Relaxed structures: Pd8AgZn2

Films of Pd8AgZn2 were cut with (001) or (010) faces. Each has the bulk's composition, and bare surfaces. Indices refer to the conventional cell of the ordered crystal (Immm). The in-plane lattice was held at the bulk's, and all atoms relaxed.

Pd8AgZn2 (Immm), relaxed in PBEsol:
{"group": "Immm", "cell": {"a": 4.036, "b": 6.842, "c": 11.854}, "sites": [["Ag", "2b", 0, 0.5, 0.5], ["Pd", "4g", 0, 0.3044, 0], ["Pd", "4i", 0, 0, 0.1523], ["Pd", "8l", 0, 0.2177, 0.3414], ["Zn", "4j", 0, 0.5, 0.1951]]}

Pd8AgZn2 (Immm), relaxed in r2SCAN+SOC:
{"group": "Immm", "cell": {"a": 4.059, "b": 6.902, "c": 11.969}, "sites": [["Ag", "2b", 0, 0.5, 0.5], ["Pd", "4g", 0, 0.305, 0], ["Pd", "4i", 0, 0, 0.1525], ["Pd", "8l", 0, 0.218, 0.3407], ["Zn", "4j", 0, 0.5, 0.1947]]}

The (001) surface of Pd8AgZn2 (Immm), 11.9 Å film, relaxed in r2SCAN:
22
Lattice="6.9097 0 0 0 4.057 0 0 0 23.5522" pbc="T T F"
Zn 0 2.029 6.568
Pd 1.447 0 6.937
Pd 5.462 0 6.937
Pd 3.455 2.029 6.884
Ag 3.455 0 8.746
Pd 1.378 2.029 8.799
Pd 5.531 2.029 8.799
Pd 3.455 2.029 10.619
Pd 1.522 0 10.698
Pd 5.388 0 10.698
Zn 0 2.029 11.093
Zn 3.455 0 12.459
Pd 0 0 12.933
Pd 1.933 2.029 12.855
Pd 4.977 2.029 12.855
Pd 2.076 0 14.753
Pd 4.833 0 14.753
Ag 0 2.029 14.806
Pd 2.007 2.029 16.615
Pd 4.902 2.029 16.615
Pd 0 0 16.668
Zn 3.455 0 16.985

The (001) surface of Pd8AgZn2 (Immm), 11.9 Å film, relaxed in PBEsol:
22
Lattice="6.8424 0 0 0 4.0364 0 0 0 23.5522" pbc="T T F"
Zn 0 2.018 6.573
Pd 3.421 2.018 6.95
Pd 1.437 0 6.998
Pd 5.406 0 6.998
Ag 3.421 0 8.784
Pd 1.364 2.018 8.821
Pd 5.478 2.018 8.821
Pd 3.421 2.018 10.624
Pd 1.505 0 10.699
Pd 5.338 0 10.699
Zn 0 2.018 11.103
Zn 3.421 0 12.449
Pd 0 0 12.928
Pd 1.917 2.018 12.853
Pd 4.926 2.018 12.853
Pd 2.057 0 14.732
Pd 4.785 0 14.732
Ag 0 2.018 14.768
Pd 0 0 16.602
Pd 1.984 2.018 16.554
Pd 4.858 2.018 16.554
Zn 3.421 0 16.979

The (001) surface of Pd8AgZn2 (Immm), 11.9 Å film, relaxed in r2SCAN+SOC:
22
Lattice="6.9021 0 0 0 4.0589 0 0 0 23.5522" pbc="T T F"
Zn 0 2.029 6.564
Pd 1.445 0 6.936
Pd 5.457 0 6.936
Pd 3.451 2.029 6.883
Ag 3.451 0 8.745
Pd 1.377 2.029 8.797
Pd 5.525 2.029 8.797
Pd 3.451 2.029 10.618
Pd 1.519 0 10.696
Pd 5.383 0 10.696
Zn 0 2.029 11.093
Zn 3.451 0 12.459
Pd 0 0 12.934
Pd 1.932 2.029 12.856
Pd 4.97 2.029 12.856
Pd 2.074 0 14.755
Pd 4.828 0 14.755
Ag 0 2.029 14.807
Pd 2.006 2.029 16.616
Pd 4.896 2.029 16.616
Pd 0 0 16.669
Zn 3.451 0 16.988

The (010) surface of Pd8AgZn2 (Immm), 10.3 Å film, relaxed in r2SCAN:
33
Lattice="11.9613 0 0 0 4.057 0 0 0 22.822" pbc="T T F"
Pd 1.647 2.029 6.674
Pd 10.315 2.029 6.674
Pd 0 0 6.917
Ag 5.981 0 7.805
Pd 4.143 2.029 7.896
Pd 7.819 2.029 7.896
Zn 2.454 0 7.957
Zn 9.507 0 7.957
Pd 0 0 9.47
Pd 1.932 2.029 9.478
Pd 10.029 2.029 9.478
Pd 4.145 0 9.865
Pd 7.816 0 9.865
Pd 5.981 2.029 10.012
Pd 1.922 0 11.411
Pd 10.039 0 11.411
Ag 0 2.029 11.411
Zn 3.714 2.029 11.411
Zn 8.247 2.029 11.411
Pd 5.981 2.029 12.81
Pd 4.145 0 12.957
Pd 7.816 0 12.957
Pd 1.932 2.029 13.344
Pd 10.029 2.029 13.344
Pd 0 0 13.352
Zn 2.454 0 14.865
Zn 9.507 0 14.865
Pd 4.143 2.029 14.926
Pd 7.819 2.029 14.926
Ag 5.981 0 15.017
Pd 0 0 15.905
Pd 1.647 2.029 16.148
Pd 10.315 2.029 16.148

The (010) surface of Pd8AgZn2 (Immm), 10.3 Å film, relaxed in PBEsol:
33
Lattice="11.8544 0 0 0 4.0364 0 0 0 22.822" pbc="T T F"
Pd 1.607 2.018 6.737
Pd 10.248 2.018 6.737
Pd 0 0 6.948
Ag 5.927 0 7.855
Pd 4.11 2.018 7.946
Pd 7.744 2.018 7.946
Zn 2.452 0 7.977
Zn 9.402 0 7.977
Pd 0 0 9.48
Pd 1.898 2.018 9.492
Pd 9.956 2.018 9.492
Pd 4.113 0 9.891
Pd 7.741 0 9.891
Pd 5.927 2.018 10.023
Pd 1.892 0 11.411
Pd 9.962 0 11.411
Ag 0 2.018 11.411
Zn 3.669 2.018 11.411
Zn 8.185 2.018 11.411
Pd 5.927 2.018 12.799
Pd 4.113 0 12.931
Pd 7.741 0 12.931
Pd 0 0 13.342
Pd 1.898 2.018 13.33
Pd 9.956 2.018 13.33
Zn 2.452 0 14.845
Zn 9.402 0 14.845
Pd 4.11 2.018 14.876
Pd 7.744 2.018 14.876
Ag 5.927 0 14.967
Pd 0 0 15.874
Pd 1.607 2.018 16.085
Pd 10.248 2.018 16.085

The (010) surface of Pd8AgZn2 (Immm), 10.3 Å film, relaxed in r2SCAN+SOC:
33
Lattice="11.9681 0 0 0 4.0589 0 0 0 22.822" pbc="T T F"
Pd 1.645 2.029 6.681
Pd 10.324 2.029 6.681
Pd 0 0 6.921
Ag 5.984 0 7.81
Pd 4.144 2.029 7.9
Pd 7.824 2.029 7.9
Zn 2.456 0 7.96
Zn 9.512 0 7.96
Pd 0 0 9.473
Pd 1.933 2.029 9.48
Pd 10.035 2.029 9.48
Pd 4.149 0 9.868
Pd 7.819 0 9.868
Pd 5.984 2.029 10.011
Pd 1.923 0 11.411
Pd 10.045 0 11.411
Ag 0 2.029 11.411
Zn 3.717 2.029 11.411
Zn 8.252 2.029 11.411
Pd 5.984 2.029 12.811
Pd 4.149 0 12.954
Pd 7.819 0 12.954
Pd 0 0 13.349
Pd 1.933 2.029 13.342
Pd 10.035 2.029 13.342
Zn 2.456 0 14.862
Zn 9.512 0 14.862
Pd 4.144 2.029 14.922
Pd 7.824 2.029 14.922
Ag 5.984 0 15.012
Pd 0 0 15.901
Pd 1.645 2.029 16.142
Pd 10.324 2.029 16.142
